Relaxed structures: InGaAs2

The amount of S in InGaAs2 was varied, by putting it in place of one As atom (site 6 of 6) in cells of 24 and 12 atoms. In each cell the atoms and the lattice relaxed.

InGaAs2 (Cm), relaxed in r2SCAN (VASP):
{"group": "Cm", "cell": {"a": 21.583, "b": 4.155, "c": 7.235, "beta": 109.27}, "sites": [["As", "2a", 0.12, 0, 0.1085], ["As", "2a", 0.1302, 0.5, 0.6429], ["As", "2a", 0.2886, 0, 0.9707], ["As", "2a", 0.295, 0.5, 0.445], ["As", "2a", 0.4547, 0.5, 0.272], ["As", "2a", 0.4618, 0, 0.8092], ["Ga", "2a", 0.1667, 0, 0.8398], ["Ga", "2a", 0.3329, 0.5, 0.1609], ["Ga", "2a", 0.4997, 0.5, 0.9996], ["In", "2a", 0.0002, 0.5, 0.4996], ["In", "2a", 0.1668, 0.5, 0.3294], ["In", "2a", 0.3334, 0, 0.6723]]}

InGaAs2 (Cm), relaxed in PBEsol (GPAW):
{"group": "Cm", "cell": {"a": 21.579, "b": 4.154, "c": 7.222, "beta": 109.34}, "sites": [["As", "2a", 0.1205, 0, 0.1101], ["As", "2a", 0.1297, 0.5, 0.6412], ["As", "2a", 0.2888, 0, 0.9699], ["As", "2a", 0.2948, 0.5, 0.4464], ["As", "2a", 0.4551, 0.5, 0.2739], ["As", "2a", 0.4613, 0, 0.8073], ["Ga", "2a", 0.1666, 0, 0.8391], ["Ga", "2a", 0.3331, 0.5, 0.1611], ["Ga", "2a", 0.4996, 0.5, 0.9993], ["In", "2a", 0.0002, 0.5, 0.4996], ["In", "2a", 0.1668, 0.5, 0.3299], ["In", "2a", 0.3332, 0, 0.6722]]}

InGaAs2 (Cm), relaxed in PBE+D3(BJ) (SIESTA):
{"group": "Cm", "cell": {"a": 21.777, "b": 4.192, "c": 7.296, "beta": 109.31}, "sites": [["As", "2a", 0.1202, 0, 0.1094], ["As", "2a", 0.13, 0.5, 0.6425], ["As", "2a", 0.2886, 0, 0.9704], ["As", "2a", 0.295, 0.5, 0.4452], ["As", "2a", 0.455, 0.5, 0.2728], ["As", "2a", 0.4615, 0, 0.8081], ["Ga", "2a", 0.1666, 0, 0.8398], ["Ga", "2a", 0.3331, 0.5, 0.1605], ["Ga", "2a", 0.4996, 0.5, 0.999], ["In", "2a", 0.0003, 0.5, 0.4997], ["In", "2a", 0.1668, 0.5, 0.3302], ["In", "2a", 0.3332, 0, 0.6724]]}

S substituting for As (site 6 of 6) in InGaAs2 (Cm), 8.33% S, relaxed in r2SCAN (VASP):
24
Lattice="0.0307 -8.3281 -0.0294 -2.4435 4.197 6.8722 -8.3875 2.089 -6.8081" pbc="T T T"
Ga -8.372 -2.104 -6.807
As -8.259 -2.047 -4.335
As -8.27 2.08 -4.317
Ga -5.924 -6.231 -3.449
Ga -5.949 -2.085 -3.438
As -6.053 -2.064 -0.989
As -6.027 2.104 -0.964
As -2.251 -4.13 -0.917
As -2.291 -0.008 -0.912
As -9.683 0.041 -0.765
S -9.727 4.21 -0.735
Ga 0.013 -8.3 -0.011
In -3.539 -6.232 -0.012
In -3.616 -2.084 -0.01
In -7.206 0.021 0.085
In -7.228 4.172 0.089
As -3.748 -2.047 2.62
As -7.188 0.046 2.723
As -3.747 2.116 2.662
As -7.234 4.205 2.729
In -1.185 -6.246 3.371
In -1.232 -2.08 3.408
Ga -4.829 0.025 3.488
Ga -4.855 4.2 3.484

S substituting for As (site 6 of 6) in InGaAs2 (Cm), 8.33% S, relaxed in PBEsol (GPAW):
24
Lattice="0.03 -8.3223 -0.0299 -2.4325 4.1943 6.8609 -8.3772 2.0864 -6.806" pbc="T T T"
Ga -8.359 -2.099 -6.807
As -8.261 -2.044 -4.327
As -8.268 2.075 -4.306
Ga -5.916 -6.226 -3.446
Ga -5.944 -2.084 -3.438
As -6.047 -2.063 -0.98
As -6.008 2.102 -0.951
As -2.259 -4.123 -0.917
As -2.299 -0.01 -0.911
As -9.657 0.036 -0.777
S -9.699 4.203 -0.753
In -3.525 -6.226 -0.013
In -3.615 -2.083 -0.016
Ga -0.014 0.015 0.018
In -7.19 0.022 0.079
In -7.219 4.166 0.081
As -3.726 -2.044 2.603
As -3.725 2.117 2.649
As -7.174 0.047 2.703
As -7.22 4.202 2.709
In -1.23 -2.078 3.406
In -1.21 2.08 3.398
Ga -4.812 0.026 3.472
Ga -4.839 4.199 3.468

S substituting for As (site 6 of 6) in InGaAs2 (Cm), 8.33% S, relaxed in PBE+D3(BJ) (SIESTA):
24
Lattice="0.0306 -8.3986 -0.0319 -2.4608 4.2342 6.9349 -8.4661 2.1045 -6.8751" pbc="T T T"
Ga -8.45 -2.126 -6.873
As -8.341 -2.064 -4.375
As -8.352 2.095 -4.357
Ga -5.982 -6.286 -3.487
Ga -6.006 -2.104 -3.477
As -6.11 -2.081 -1
As -6.077 2.121 -0.972
As -2.276 -4.162 -0.929
As -2.318 -0.009 -0.922
As -9.763 0.039 -0.782
S -9.81 4.243 -0.748
Ga 0.014 -8.377 -0.014
In -3.569 -6.283 -0.016
In -3.654 -2.103 -0.014
In -7.268 0.021 0.084
In -7.295 4.205 0.089
As -3.773 -2.061 2.636
As -7.25 0.046 2.739
As -3.772 2.138 2.679
As -7.294 4.243 2.749
In -1.242 -2.097 3.44
In -1.224 2.101 3.44
Ga -4.868 0.028 3.513
Ga -4.894 4.238 3.513

S substituting for As (site 6 of 6) in InGaAs2 (Cm), 16.7% S, relaxed in r2SCAN (VASP):
12
Lattice="0 -4.2832 0 2.3729 0 -6.7543 8.2673 2.1415 6.7407" pbc="T T T"
As 2.46 0 -4.316
Ga 4.749 0 -3.413
As 4.654 0 -0.966
As 8.413 -2.142 -0.884
S 1.077 -2.142 -0.775
Ga 0.133 0 -0.076
In 3.545 -2.142 0.049
In 7.139 0 -0.019
As 6.919 0 2.615
As 3.505 -2.142 2.678
In 9.453 0 3.307
Ga 5.88 -2.142 3.412

S substituting for As (site 6 of 6) in InGaAs2 (Cm), 16.7% S, relaxed in PBEsol (GPAW):
12
Lattice="0 -4.2516 0 2.3793 0.0001 -6.7694 8.2843 2.1257 6.7538" pbc="T T T"
As 2.464 0 -4.312
Ga 4.766 0 -3.42
As 4.675 0 -0.963
As 8.415 -2.126 -0.894
S 1.092 -2.126 -0.784
Ga 0.101 0 -0.055
In 3.548 -2.126 0.042
In 7.147 0 -0.015
As 6.956 0 2.608
As 3.521 -2.126 2.663
In 9.474 0 3.329
Ga 5.897 -2.126 3.407

S substituting for As (site 6 of 6) in InGaAs2 (Cm), 16.7% S, relaxed in PBE+D3(BJ) (SIESTA):
12
Lattice="0 -4.3135 0 2.3964 0 -6.8254 8.348 2.1567 6.8112" pbc="T T T"
As 2.478 0 -4.36
Ga 4.793 0 -3.45
As 4.704 0 -0.973
As 8.49 -2.157 -0.895
S 1.096 -2.157 -0.79
Ga 0.127 0 -0.074
In 7.208 0 -0.018
In 3.583 -2.157 0.054
As 6.991 0 2.637
As 3.539 -2.157 2.705
In 9.545 0 3.347
Ga 5.939 -2.157 3.445
